Relaxed structures from a DFT study of V on Al's site in AlN (P63mc); neutral

They can include metastable forms, forms that only their symmetry keeps from distorting, and reference structures, such as a clean host or a free molecule. Many lattices were held, and may come from another functional.

A supercell with the defect (35 Al, 36 N and 1 V atoms, net moment 2 μB), relaxed in r2SCAN:
72
Lattice="9.3154 0 0 4.6577 8.0673 0 0 0 9.952" pbc="T T T"
Al 3.123 1.792 0.014
Al 6.193 1.792 0.014
Al 4.658 4.482 0.008
Al 7.755 4.498 0.014
Al 10.876 4.498 0.014
Al 6.22 7.156 0.014
Al 9.316 7.171 0.005
Al 12.411 7.156 0.014
N 3.104 1.79 1.911
N 6.207 1.79 1.911
N 4.655 4.48 1.906
N 7.76 4.481 1.911
N 10.866 4.481 1.911
N 6.209 7.168 1.911
N 9.313 7.169 1.905
N 12.417 7.168 1.911
N 9.313 1.791 1.965
Al 1.555 0.895 2.506
Al 4.657 0.894 2.498
Al 7.76 0.895 2.507
Al 3.105 3.586 2.497
Al 6.209 3.586 2.497
Al 9.315 3.588 2.506
Al 4.657 6.274 2.497
Al 7.765 6.276 2.498
Al 10.866 6.276 2.498
N 1.557 0.897 4.409
N 4.66 0.897 4.394
N 7.763 0.897 4.409
N 3.109 3.589 4.393
N 6.211 3.589 4.393
N 9.318 3.59 4.408
N 4.66 6.275 4.393
N 7.767 6.278 4.394
N 10.869 6.278 4.394
Al 3.109 1.795 4.982
Al 6.206 1.795 4.982
Al 9.315 1.793 4.99
Al 4.658 4.482 4.986
Al 7.759 4.485 4.982
Al 10.872 4.485 4.982
Al 6.211 7.167 4.982
Al 9.316 7.171 4.986
Al 12.42 7.167 4.982
N 3.109 1.795 6.875
N 6.201 1.795 6.876
N 9.313 1.79 6.912
N 4.655 4.48 6.885
N 7.753 4.483 6.876
N 10.873 4.483 6.876
N 6.207 7.161 6.876
N 9.313 7.169 6.885
N 12.419 7.161 6.876
Al 1.57 0.886 7.456
Al 4.657 0.898 7.473
Al 7.745 0.886 7.456
Al 3.105 3.585 7.472
Al 6.21 3.585 7.472
Al 9.315 3.606 7.456
Al 4.657 6.274 7.472
Al 7.761 6.274 7.473
Al 10.869 6.274 7.473
N 1.633 0.853 9.342
N 7.687 0.853 9.342
N 9.318 3.677 9.342
N 4.66 0.898 9.37
N 3.107 3.587 9.373
N 6.213 3.587 9.373
N 4.66 6.278 9.374
N 7.766 6.277 9.37
N 10.87 6.277 9.37
V 9.316 1.793 9.902

A supercell with the defect (95 Al, 96 N and 1 V atoms, net moment 2 μB), relaxed in r2SCAN:
192
Lattice="12.4205 0 0 6.2102 10.7565 0 0 0 14.928" pbc="T T T"
Al 3.13 1.792 0.013
Al 6.21 1.794 0.011
Al 9.29 1.792 0.013
Al 4.66 4.483 0.009
Al 7.761 4.483 0.009
Al 10.856 4.504 0.013
Al 13.985 4.504 0.013
Al 6.21 7.169 0.009
Al 9.315 7.17 0.011
Al 12.42 7.173 0.007
Al 15.526 7.17 0.011
Al 7.777 9.839 0.013
Al 17.065 9.838 0.013
Al 10.869 9.859 0.007
Al 13.971 9.859 0.007
N 3.109 1.793 1.91
N 6.21 1.793 1.91
N 9.311 1.793 1.91
N 4.657 4.481 1.908
N 7.762 4.481 1.908
N 10.865 4.485 1.91
N 13.975 4.485 1.91
N 6.21 7.171 1.908
N 9.314 7.17 1.91
N 12.42 7.17 1.908
N 15.526 7.17 1.91
N 7.764 9.856 1.91
N 10.867 9.86 1.908
N 13.973 9.86 1.908
N 17.076 9.856 1.91
N 12.42 1.792 1.958
Al 1.556 0.894 2.501
Al 4.659 0.895 2.5
Al 7.761 0.895 2.5
Al 10.864 0.894 2.501
Al 3.105 3.585 2.5
Al 6.21 3.586 2.498
Al 9.316 3.586 2.5
Al 12.421 3.59 2.501
Al 4.658 6.274 2.498
Al 7.763 6.274 2.498
Al 10.868 6.276 2.5
Al 13.973 6.276 2.5
Al 6.21 8.964 2.5
Al 9.317 8.963 2.5
Al 12.42 8.964 2.496
Al 15.524 8.963 2.5
N 1.557 0.894 4.401
N 4.659 0.897 4.398
N 7.762 0.897 4.398
N 10.864 0.894 4.402
N 3.105 3.586 4.399
N 6.211 3.586 4.396
N 9.316 3.586 4.398
N 12.421 3.591 4.401
N 4.658 6.275 4.396
N 7.763 6.275 4.396
N 10.868 6.276 4.398
N 13.974 6.276 4.398
N 6.211 8.964 4.398
N 9.316 8.964 4.398
N 12.421 8.964 4.395
N 15.525 8.964 4.398
Al 3.106 1.792 4.988
Al 6.21 1.793 4.986
Al 9.315 1.792 4.988
Al 12.42 1.793 4.979
Al 4.658 4.482 4.985
Al 7.762 4.482 4.985
Al 10.868 4.483 4.988
Al 13.973 4.483 4.988
Al 6.21 7.171 4.985
Al 9.315 7.171 4.986
Al 12.42 7.172 4.985
Al 15.526 7.171 4.986
Al 7.764 9.86 4.988
Al 10.868 9.86 4.985
Al 13.972 9.86 4.985
Al 17.077 9.86 4.988
N 3.105 1.792 6.887
N 6.21 1.793 6.883
N 9.315 1.792 6.887
N 12.42 1.792 6.882
N 4.658 4.482 6.883
N 7.762 4.482 6.883
N 10.868 4.482 6.887
N 13.972 4.482 6.887
N 6.21 7.17 6.883
N 9.314 7.17 6.883
N 12.42 7.171 6.883
N 15.526 7.17 6.883
N 7.763 9.86 6.887
N 10.868 9.859 6.883
N 13.972 9.859 6.883
N 17.077 9.86 6.887
Al 1.551 0.897 7.474
Al 4.659 0.896 7.472
Al 7.762 0.896 7.472
Al 10.87 0.897 7.474
Al 3.106 3.586 7.471
Al 6.21 3.586 7.472
Al 9.314 3.586 7.471
Al 12.42 3.583 7.474
Al 4.658 6.274 7.472
Al 7.763 6.274 7.472
Al 10.868 6.276 7.472
Al 13.973 6.276 7.472
Al 6.21 8.962 7.471
Al 9.316 8.963 7.472
Al 12.42 8.964 7.473
Al 15.525 8.963 7.472
N 1.551 0.898 9.378
N 4.659 0.896 9.369
N 7.762 0.896 9.369
N 10.871 0.898 9.378
N 3.108 3.587 9.368
N 6.211 3.586 9.371
N 9.314 3.587 9.368
N 12.421 3.583 9.378
N 4.658 6.275 9.371
N 7.763 6.275 9.371
N 10.869 6.277 9.369
N 13.973 6.277 9.369
N 6.211 8.962 9.368
N 9.317 8.964 9.369
N 12.421 8.964 9.372
N 15.524 8.964 9.369
Al 3.109 1.795 9.955
Al 6.21 1.793 9.959
Al 9.311 1.795 9.955
Al 12.42 1.793 9.974
Al 4.658 4.482 9.96
Al 7.762 4.482 9.96
Al 10.864 4.484 9.955
Al 13.977 4.484 9.955
Al 6.21 7.17 9.96
Al 9.315 7.171 9.959
Al 12.42 7.171 9.96
Al 15.526 7.171 9.959
Al 7.763 9.856 9.955
Al 10.868 9.86 9.96
Al 13.973 9.86 9.96
Al 17.078 9.856 9.955
N 3.112 1.796 11.85
N 9.307 1.796 11.85
N 10.86 4.486 11.85
N 13.98 4.486 11.85
N 17.077 9.851 11.85
N 6.21 1.794 11.856
N 12.42 1.792 11.894
N 4.658 4.482 11.859
N 7.761 4.482 11.859
N 6.21 7.17 11.859
N 9.314 7.17 11.856
N 12.42 7.17 11.859
N 15.526 7.17 11.856
N 7.763 9.851 11.85
N 10.867 9.86 11.859
N 13.973 9.86 11.859
Al 1.573 0.885 12.434
Al 4.661 0.897 12.447
Al 7.759 0.897 12.447
Al 10.847 0.884 12.433
Al 3.106 3.586 12.446
Al 6.21 3.585 12.448
Al 9.315 3.586 12.446
Al 12.421 3.609 12.434
Al 4.658 6.275 12.448
Al 7.763 6.275 12.448
Al 10.866 6.277 12.447
Al 13.975 6.277 12.447
Al 6.21 8.963 12.446
Al 9.317 8.961 12.447
Al 12.42 8.964 12.449
Al 15.524 8.961 12.447
N 1.637 0.848 14.319
N 10.785 0.848 14.319
N 4.672 0.895 14.345
N 7.749 0.895 14.345
N 3.106 3.586 14.348
N 6.211 3.586 14.348
N 9.315 3.586 14.348
N 12.421 3.683 14.319
N 4.659 6.275 14.348
N 7.763 6.275 14.348
N 10.862 6.287 14.346
N 13.979 6.287 14.345
N 6.211 8.964 14.348
N 9.324 8.953 14.345
N 12.421 8.964 14.347
N 15.518 8.953 14.345
V 12.42 1.792 14.871

A supercell with the defect (35 Al, 36 N and 1 V atoms, net moment 2 μB), relaxed in HSE06 with r2SCAN's correction to the forces for the k-mesh:
72
Lattice="9.3133 0 0 4.6567 8.0656 0 0 0 9.9491" pbc="T T T"
Al 3.122 1.791 0.013
Al 6.192 1.791 0.013
Al 4.657 4.481 0.008
Al 7.754 4.497 0.013
Al 10.873 4.497 0.013
Al 6.219 7.155 0.013
Al 9.314 7.17 0.005
Al 12.408 7.156 0.013
N 3.103 1.79 1.911
N 6.205 1.79 1.911
N 4.654 4.479 1.905
N 7.758 4.48 1.911
N 10.863 4.48 1.911
N 6.207 7.166 1.911
N 9.311 7.167 1.904
N 12.414 7.166 1.911
N 9.311 1.79 1.963
Al 1.555 0.894 2.507
Al 4.656 0.894 2.497
Al 7.758 0.894 2.507
Al 3.105 3.585 2.496
Al 6.208 3.585 2.496
Al 9.313 3.588 2.507
Al 4.656 6.272 2.496
Al 7.763 6.274 2.497
Al 10.863 6.274 2.497
N 1.557 0.897 4.408
N 4.659 0.896 4.392
N 7.761 0.897 4.408
N 3.108 3.588 4.392
N 6.21 3.588 4.392
N 9.316 3.59 4.408
N 4.659 6.273 4.392
N 7.765 6.276 4.392
N 10.866 6.276 4.392
Al 3.109 1.795 4.981
Al 6.205 1.795 4.981
Al 9.313 1.793 4.989
Al 4.657 4.481 4.984
Al 7.757 4.484 4.981
Al 10.87 4.484 4.981
Al 6.209 7.165 4.981
Al 9.313 7.17 4.984
Al 12.418 7.165 4.981
N 3.108 1.794 6.874
N 6.2 1.794 6.874
N 9.311 1.79 6.909
N 4.654 4.479 6.883
N 7.752 4.482 6.874
N 10.87 4.482 6.874
N 6.206 7.159 6.874
N 9.311 7.167 6.883
N 12.416 7.159 6.874
Al 1.57 0.886 7.454
Al 4.656 0.897 7.47
Al 7.743 0.886 7.454
Al 3.104 3.585 7.47
Al 6.208 3.585 7.47
Al 9.313 3.605 7.454
Al 4.656 6.273 7.47
Al 7.76 6.272 7.47
Al 10.866 6.272 7.47
N 1.628 0.856 9.341
N 7.691 0.856 9.341
N 9.316 3.671 9.341
N 4.659 0.898 9.367
N 3.106 3.586 9.371
N 6.212 3.587 9.371
N 4.659 6.276 9.371
N 7.764 6.276 9.367
N 10.867 6.276 9.367
V 9.314 1.793 9.905

A supercell with the defect (35 Al, 36 N and 1 V atoms, net moment 2 μB), relaxed in PBEsol with r2SCAN's correction to the forces for the k-mesh:
72
Lattice="9.3391 0 0 4.6695 8.0879 0 0 0 9.9644" pbc="T T T"
Al 3.13 1.798 0.017
Al 6.209 1.798 0.017
Al 4.67 4.494 0.008
Al 7.774 4.508 0.016
Al 10.905 4.507 0.017
Al 6.235 7.175 0.016
Al 9.339 7.19 0.005
Al 12.444 7.174 0.017
N 3.112 1.795 1.916
N 6.221 1.795 1.916
N 9.336 1.795 1.941
N 4.667 4.491 1.91
N 7.779 4.493 1.916
N 10.894 4.493 1.916
N 6.225 7.185 1.916
N 9.336 7.187 1.909
N 12.448 7.185 1.916
Al 1.555 0.899 2.501
Al 4.669 0.896 2.502
Al 7.783 0.899 2.501
Al 3.113 3.595 2.501
Al 6.225 3.595 2.501
Al 9.339 3.593 2.501
Al 4.669 6.29 2.501
Al 7.784 6.292 2.502
Al 10.893 6.292 2.502
N 1.56 0.901 4.41
N 4.672 0.899 4.402
N 7.784 0.901 4.41
N 3.118 3.598 4.401
N 6.227 3.598 4.401
N 9.342 3.598 4.41
N 4.672 6.291 4.401
N 7.787 6.294 4.402
N 10.896 6.294 4.402
Al 3.116 1.799 4.986
Al 6.223 1.799 4.987
Al 9.339 1.798 4.995
Al 4.67 4.494 4.993
Al 7.78 4.495 4.987
Al 10.899 4.495 4.987
Al 6.226 7.186 4.987
Al 9.339 7.19 4.993
Al 12.452 7.186 4.987
N 3.116 1.799 6.886
N 6.218 1.799 6.886
N 9.336 1.795 6.921
N 4.667 4.491 6.896
N 7.774 4.493 6.886
N 10.899 4.493 6.886
N 6.222 7.18 6.886
N 9.336 7.187 6.896
N 12.45 7.18 6.886
Al 1.572 0.889 7.466
Al 4.669 0.9 7.481
Al 7.766 0.889 7.466
Al 3.113 3.594 7.481
Al 6.226 3.594 7.481
Al 9.339 3.613 7.466
Al 4.669 6.29 7.481
Al 7.781 6.29 7.482
Al 10.896 6.289 7.481
N 1.627 0.862 9.361
N 4.672 0.901 9.382
N 7.718 0.862 9.362
N 3.115 3.597 9.386
N 6.23 3.597 9.387
N 9.342 3.675 9.362
N 4.672 6.294 9.387
N 7.786 6.293 9.382
N 10.898 6.293 9.383
V 9.339 1.797 9.897
